Relaxed structures from a DFT study of interstitial Fe in Al2O3 (R-3c)

They can include metastable forms, forms that only their symmetry keeps from distorting, and reference structures, such as a clean host or a free molecule. Many lattices were held, and may come from another functional.

A supercell with the defect (32 Al, 1 Fe and 48 O atoms, charge +2), relaxed in r2SCAN:
81
Lattice="-4.7539 -8.2341 0 -9.5079 0 0 -4.7539 -2.7447 -8.6536" pbc="T T T"
Al -14.203 -8.257 -8.405
Al -9.558 -8.274 -8.405
Al -11.885 -4.117 -8.413
Al -7.14 -4.054 -8.404
O -13.331 -9.62 -7.573
O -8.572 -9.595 -7.579
O -15.889 -8.298 -7.568
O -11.174 -8.346 -7.573
O -8.751 -6.791 -7.57
O -13.551 -6.741 -7.578
O -10.955 -5.496 -7.575
O -6.262 -5.494 -7.569
O -13.543 -4.231 -7.575
O -8.778 -4.246 -7.578
O -11.156 -2.621 -7.575
O -6.396 -2.616 -7.573
Al -11.886 -6.869 -6.735
Al -9.5 -2.743 -6.735
Al -4.76 -2.739 -6.735
Al -7.13 -6.862 -6.436
Al -16.648 -9.623 -6.239
Al -11.885 -9.606 -6.237
Al -14.243 -5.489 -6.239
Al -9.517 -5.474 -6.239
O -14.991 -9.701 -5.425
O -10.232 -9.72 -5.409
O -12.615 -8.12 -5.41
O -7.845 -8.148 -5.352
O -10.412 -6.87 -5.425
O -15.169 -6.838 -5.351
O -12.601 -5.614 -5.436
O -7.886 -5.602 -5.351
O -10.232 -3.991 -5.437
O -5.497 -4.017 -5.426
O -12.822 -2.749 -5.436
O -8.054 -2.748 -5.409
Al -11.885 -4.118 -4.701
Al -14.249 -8.24 -4.554
Al -9.519 -8.242 -4.554
Al -7.132 -4.103 -4.554
Al -11.884 -6.876 -4.1
Al -9.496 -2.736 -4.1
Al -4.767 -2.738 -4.1
Al -7.131 -6.861 -3.952
O -11.13 -5.377 -3.303
O -3.847 -4.141 -3.303
O -11.17 -2.831 -3.301
O -10.962 -8.231 -3.245
O -6.194 -8.23 -3.217
O -13.518 -6.961 -3.228
O -8.784 -6.988 -3.217
O -6.415 -5.365 -3.217
O -8.604 -4.109 -3.228
O -6.401 -2.859 -3.244
O -8.784 -1.259 -3.245
O -4.025 -1.278 -3.228
Al -9.499 -5.505 -2.414
Al -4.773 -5.49 -2.415
Al -7.131 -1.372 -2.417
Al -2.368 -1.356 -2.415
Al -11.886 -4.117 -2.218
Al -14.256 -8.239 -1.918
Al -9.516 -8.236 -1.918
Al -7.129 -4.11 -1.918
O -12.62 -8.362 -1.08
O -7.86 -8.357 -1.079
O -10.238 -6.732 -1.076
O -5.473 -6.747 -1.079
O -12.754 -5.485 -1.085
O -8.061 -5.483 -1.078
O -10.265 -4.188 -1.084
O -5.465 -4.238 -1.076
O -3.127 -2.681 -1.085
O -7.842 -2.633 -1.08
O -10.444 -1.383 -1.075
O -5.685 -1.358 -1.08
Al -11.876 -6.925 -0.249
Al -7.131 -6.862 -0.241
Al -9.458 -2.705 -0.249
Al -4.813 -2.722 -0.249
Fe -2.377 -4.117 0

A supercell with the defect (64 Al, 1 Fe and 96 O atoms, charge +2), relaxed in r2SCAN:
161
Lattice="9.5079 -5.4894 -4.3268 0 10.9788 -4.3268 9.5079 5.4894 4.3268" pbc="T T T"
O 10.224 4.002 -7.573
O 7.863 5.61 -7.569
O 10.426 6.862 -7.571
Al 9.508 5.498 -6.723
Al 11.875 6.862 -6.252
Al 9.543 2.75 -6.228
Al 7.129 6.861 -6.245
O 8.602 1.394 -5.358
O 6.377 2.635 -5.358
O 11.17 2.633 -5.409
O 8.77 4.215 -5.418
O 6.208 5.486 -5.414
O 10.963 5.483 -5.411
O 8.779 6.744 -5.407
O 13.547 6.738 -5.408
O 4.025 6.753 -5.41
O 6.4 8.342 -5.407
O 11.162 8.343 -5.404
O 3.831 9.608 -5.404
O 8.588 9.596 -5.409
Al 9.525 -0.008 -4.551
Al 7.13 4.135 -4.551
Al 11.875 4.111 -4.564
Al 4.751 8.233 -4.571
Al 9.509 8.225 -4.57
Al 14.195 8.254 -4.572
Al 9.508 -2.748 -4.083
Al 11.893 1.369 -4.083
Al 14.212 5.441 -4.082
Al 4.753 5.498 -4.083
Al 9.511 5.491 -4.083
Al 2.387 9.613 -4.09
Al 7.133 9.588 -4.103
Al 11.875 9.612 -4.09
Al 16.622 9.674 -4.082
Al 7.131 1.372 -3.947
O 7.886 11.088 -3.295
O 7.857 -2.857 -3.25
O 12.615 -2.86 -3.24
O 10.237 -1.265 -3.246
O 8.059 -0.009 -3.223
O 12.811 -0.004 -3.247
O 5.471 1.259 -3.223
O 10.246 1.257 -3.244
O 7.864 2.867 -3.223
O 12.618 2.859 -3.249
O 5.674 4.127 -3.244
O 10.431 4.115 -3.25
O 15.201 4.122 -3.246
O 3.1 5.381 -3.249
O 7.862 5.381 -3.246
O 12.603 5.376 -3.242
O 15.018 6.928 -3.247
O 5.483 6.98 -3.247
O 10.238 6.971 -3.244
O 3.299 8.24 -3.243
O 8.055 8.238 -3.24
O 12.815 8.225 -3.246
O 17.507 8.233 -3.246
O 5.492 9.509 -3.235
O 10.242 9.484 -3.244
O 14.986 9.477 -3.246
O 3.093 11.091 -3.244
O 12.607 11.088 -3.243
O 10.412 12.353 -3.235
Al 7.124 -1.389 -2.407
Al 11.885 -1.375 -2.409
Al 9.526 2.747 -2.407
Al 14.257 2.736 -2.401
Al 4.743 2.759 -2.407
Al 2.387 6.861 -2.401
Al 7.133 6.863 -2.409
Al 11.878 6.858 -2.397
Al 4.719 10.974 -2.426
Al 9.53 10.951 -2.426
Al 14.258 10.988 -2.401
Al 7.131 12.351 -2.217
Al 16.639 6.862 -2.11
Al 4.736 -0.003 -1.92
Al 9.519 -0.015 -1.92
Al 14.255 0.004 -1.93
Al 2.377 4.119 -1.918
Al 7.138 4.134 -1.92
Al 11.887 4.116 -1.918
Al 16.626 4.084 -1.901
Al 4.754 8.226 -1.93
Al 9.513 8.225 -1.925
Al 14.24 8.262 -1.901
Al 11.892 12.355 -1.93
O 13.335 -1.365 -1.085
O 1.644 -0.115 -1.078
O 6.399 -0.122 -1.104
O 11.156 -0.114 -1.077
O 15.908 -0.124 -1.081
O 4.017 1.488 -1.083
O 8.791 1.485 -1.104
O 13.533 1.481 -1.083
O 18.283 1.488 -1.084
O 1.451 2.749 -1.08
O 10.968 2.744 -1.08
O 15.711 2.734 -1.083
O 6.203 2.754 -1.104
O 4.025 4.01 -1.08
O 8.788 4.012 -1.083
O 13.538 4.005 -1.087
O 18.281 4.021 -1.092
O 1.647 5.605 -1.087
O 6.406 5.601 -1.077
O 11.163 5.603 -1.08
O 3.836 6.862 -1.083
O 8.587 6.868 -1.078
O 13.358 6.86 -1.092
O 6.4 8.113 -1.085
O 11.163 8.125 -1.084
O 4.038 9.721 -1.081
O 8.784 9.736 -1.081
O 13.528 9.729 -1.083
O 6.263 10.98 -1.08
O 10.955 10.988 -1.081
O 8.752 12.285 -1.08
O 6.378 13.788 -1.08
O 11.167 13.837 -1.085
O 8.569 15.091 -1.081
O 15.923 5.577 -1.031
Al 7.131 1.372 -0.38
Al 2.369 1.376 -0.243
Al 11.888 1.37 -0.244
Al 16.639 1.384 -0.237
Al 4.755 5.493 -0.244
Al 9.515 5.495 -0.243
Al 14.247 5.479 -0.224
Al 7.148 9.538 -0.245
Al 11.896 9.601 -0.237
Al 9.559 13.772 -0.245
Fe 7.131 12.351 0
Al 14.255 2.739 0.243
Al 4.738 2.752 0.224
Al 9.523 2.755 0.224
Al 7.131 6.85 0.237
Al 11.882 6.864 0.244
Al 9.575 10.959 0.245
O 5.66 1.35 1.031
O 7.848 2.657 1.031
O 15.183 1.366 1.078
O 12.607 2.631 1.08
O 5.489 4.213 1.092
O 10.232 4.229 1.087
O 14.982 4.222 1.083
O 8.059 5.5 1.083
O 12.802 5.49 1.08
O 5.487 6.746 1.084
O 10.238 6.753 1.083
O 12.614 8.348 1.077
O 7.862 8.358 1.081
O 10.436 9.599 1.085
O 7.885 10.914 1.08
O 10.223 12.475 1.081
Al 11.883 4.118 1.918
Al 7.144 4.15 1.901
Al 9.515 8.23 1.93
Al 9.514 5.498 2.401

A supercell with the defect (32 Al, 1 Fe and 48 O atoms, charge +2), relaxed in HSE06:
81
Lattice="-4.7509 -8.2288 0 -9.5018 0 0 -4.7509 -2.7429 -8.6486" pbc="T T T"
Al -14.195 -8.253 -8.397
Al -9.552 -8.266 -8.397
Al -11.877 -4.114 -8.407
Al -7.133 -4.052 -8.397
O -13.322 -9.615 -7.569
O -8.565 -9.588 -7.575
O -15.881 -8.286 -7.562
O -11.166 -8.341 -7.569
O -8.739 -6.787 -7.563
O -13.543 -6.736 -7.575
O -10.946 -5.492 -7.572
O -6.261 -5.495 -7.563
O -13.535 -4.23 -7.571
O -8.771 -4.245 -7.575
O -11.149 -2.618 -7.571
O -6.391 -2.614 -7.569
Al -11.879 -6.865 -6.733
Al -9.494 -2.741 -6.733
Al -4.756 -2.737 -6.733
Al -7.125 -6.858 -6.426
Al -16.636 -9.615 -6.236
Al -11.877 -9.6 -6.232
Al -14.236 -5.485 -6.236
Al -9.51 -5.472 -6.236
O -14.981 -9.695 -5.422
O -10.225 -9.714 -5.406
O -12.606 -8.115 -5.406
O -10.405 -6.866 -5.422
O -12.593 -5.611 -5.436
O -10.224 -3.989 -5.436
O -5.494 -4.014 -5.423
O -12.813 -2.747 -5.436
O -8.049 -2.746 -5.406
O -7.839 -8.143 -5.346
O -15.158 -6.832 -5.344
O -7.882 -5.599 -5.344
Al -11.877 -4.115 -4.705
Al -14.239 -8.235 -4.551
Al -9.513 -8.237 -4.552
Al -7.127 -4.1 -4.551
Al -11.876 -6.871 -4.097
Al -9.49 -2.735 -4.097
Al -4.763 -2.736 -4.097
Al -7.126 -6.857 -3.943
O -11.121 -5.373 -3.304
O -3.845 -4.139 -3.304
O -11.164 -2.828 -3.303
O -10.954 -8.225 -3.243
O -6.19 -8.225 -3.213
O -13.509 -6.957 -3.225
O -8.779 -6.983 -3.212
O -6.41 -5.361 -3.213
O -8.598 -4.106 -3.226
O -6.396 -2.857 -3.242
O -8.778 -1.258 -3.242
O -4.022 -1.277 -3.226
Al -9.493 -5.5 -2.413
Al -4.767 -5.486 -2.413
Al -7.126 -1.371 -2.417
Al -2.367 -1.356 -2.413
Al -11.878 -4.114 -2.223
Al -14.247 -8.234 -1.915
Al -9.509 -8.23 -1.915
Al -7.124 -4.107 -1.915
O -12.612 -8.358 -1.08
O -7.854 -8.354 -1.077
O -10.232 -6.727 -1.074
O -5.468 -6.742 -1.077
O -12.742 -5.476 -1.086
O -8.056 -5.479 -1.077
O -10.264 -4.185 -1.085
O -5.46 -4.235 -1.074
O -3.122 -2.686 -1.086
O -7.836 -2.631 -1.08
O -10.438 -1.383 -1.073
O -5.681 -1.357 -1.08
Al -11.869 -6.92 -0.252
Al -9.451 -2.705 -0.251
Al -4.808 -2.719 -0.251
Al -7.126 -6.858 -0.241
Fe -2.375 -4.114 0

A supercell with the defect (32 Al, 1 Fe and 48 O atoms, charge +2), relaxed in PBEsol:
81
Lattice="-4.7727 -8.2666 0 -9.5455 0 0 -4.7727 -2.7555 -8.6721" pbc="T T T"
Al -14.26 -8.285 -8.421
Al -9.59 -8.307 -8.422
Al -11.931 -4.133 -8.427
Al -7.171 -4.073 -8.421
O -13.382 -9.657 -7.591
O -8.603 -9.635 -7.593
O -11.217 -8.381 -7.59
O -15.955 -8.329 -7.594
O -13.604 -6.765 -7.592
O -8.783 -6.815 -7.596
O -10.996 -5.518 -7.589
O -6.286 -5.519 -7.595
O -8.814 -4.264 -7.592
O -13.598 -4.25 -7.589
O -11.201 -2.629 -7.589
O -6.423 -2.626 -7.591
Al -11.932 -6.898 -6.754
Al -9.537 -2.752 -6.753
Al -4.78 -2.751 -6.754
Al -7.158 -6.89 -6.456
Al -16.716 -9.663 -6.249
Al -11.932 -9.644 -6.248
Al -14.296 -5.512 -6.249
Al -9.554 -5.492 -6.249
O -10.271 -9.761 -5.42
O -15.05 -9.739 -5.44
O -12.663 -8.15 -5.421
O -7.874 -8.18 -5.363
O -15.229 -6.863 -5.362
O -10.452 -6.897 -5.44
O -12.648 -5.64 -5.446
O -7.917 -5.626 -5.362
O -10.27 -4.003 -5.446
O -5.52 -4.034 -5.44
O -12.876 -2.761 -5.446
O -8.088 -2.758 -5.42
Al -11.931 -4.134 -4.713
Al -14.305 -8.272 -4.567
Al -9.556 -8.275 -4.567
Al -7.161 -4.119 -4.567
Al -11.93 -6.903 -4.105
Al -9.534 -2.747 -4.105
Al -4.785 -2.75 -4.105
Al -7.159 -6.888 -3.959
O -11.002 -8.264 -3.252
O -11.173 -5.396 -3.31
O -3.861 -4.159 -3.31
O -6.428 -2.872 -3.251
O -11.216 -2.842 -3.309
O -8.819 -1.261 -3.252
O -6.214 -8.261 -3.226
O -13.57 -6.988 -3.232
O -8.82 -7.019 -3.226
O -6.442 -5.383 -3.226
O -8.638 -4.125 -3.232
O -4.04 -1.283 -3.232
Al -9.536 -5.53 -2.423
Al -4.794 -5.51 -2.423
Al -7.159 -1.378 -2.424
Al -2.374 -1.359 -2.423
Al -11.932 -4.133 -2.216
Al -14.31 -8.271 -1.918
Al -9.553 -8.27 -1.919
Al -7.159 -4.124 -1.918
O -12.667 -8.396 -1.081
O -7.89 -8.393 -1.083
O -10.276 -6.758 -1.08
O -5.493 -6.773 -1.083
O -12.805 -5.503 -1.077
O -8.094 -5.504 -1.083
O -5.486 -4.257 -1.08
O -10.308 -4.207 -1.076
O -3.136 -2.693 -1.078
O -7.874 -2.641 -1.082
O -10.487 -1.387 -1.079
O -5.708 -1.365 -1.081
Al -11.919 -6.949 -0.251
Al -9.5 -2.715 -0.25
Al -4.83 -2.737 -0.251
Al -7.159 -6.889 -0.245
Fe -2.386 -4.133 0
